Crystal record: Rb2PdN4O10H4 (P-1)

This crystal was built from K2PdN4O10H4 (P-1) by replacing K by Rb.

VASP relaxed the cell in PBEsol, with PBE PAW potentials (H, N, O, Rb_sv, Pd), a 520 eV cutoff, Gaussian smearing of 0.02 eV. That geometry also served for the hybrid HSE06@PBE (GPAW). A copy was also relaxed with the machine-learned potential MACE-MPA-0.

Computing times, on virtual CPUs of a shared server
Method | k-points | One run
PBEsol (VASP) | 4×4×4 | not given
r2SCAN (VASP) | 4×4×4 | not given
HSE06@PBE (GPAW) | 2×2×2 | 4.6 min on 4 CPUs
MACE-MPA-0 | n/a | under 1 s on 1 CPU
One run is the wall time to compute the 21-atom cell from scratch, at fixed geometry with those k-points, plus any analysis of its bands, orbitals and charges, which differs between methods.

data_Rb2PdN4O10H4
_symmetry_space_group_name_H-M 'P-1'
_symmetry_Int_Tables_number 2
_cell_length_a 6.909
_cell_length_b 6.987
_cell_length_c 7.716
_cell_angle_alpha 107.37
_cell_angle_beta 116.51
_cell_angle_gamma 97.15
loop_
_atom_site_label
_atom_site_fract_x
_atom_site_fract_y
_atom_site_fract_z
H1 0.2048 0.8118 0.3174
H2 0.6935 0.1907 0.4591
N1 0.8812 0.2472 0.0572
N2 0.3117 0.1996 0.1333
O1 0.2312 0.6992 0.0894
O2 0.0804 0.6568 0.762
O3 0.436 0.2758 0.3305
O4 0.3797 0.2471 0.0235
O5 0.8056 0.1403 0.5531
Rb1 0.261 0.3078 0.6354
Pd1 0 0 0

Property | PBEsol | HSE06@PBE | MACE-MPA-0
Band gap (eV) | 2.17 | 3.98 | n/a
Formation energy (eV/atom) | −0.891 | n/a | −0.967
Volume per atom (Å³) | 14.44 | n/a | 15.82
Bulk modulus (GPa) | n/a | n/a | 16

In PBEsol the gap is indirect; the valence edge is mainly Pd d and O p; the conduction edge is mainly O p and N p.

At 0 K, MACE-MPA-0 finds no imaginary vibration at the zone centre.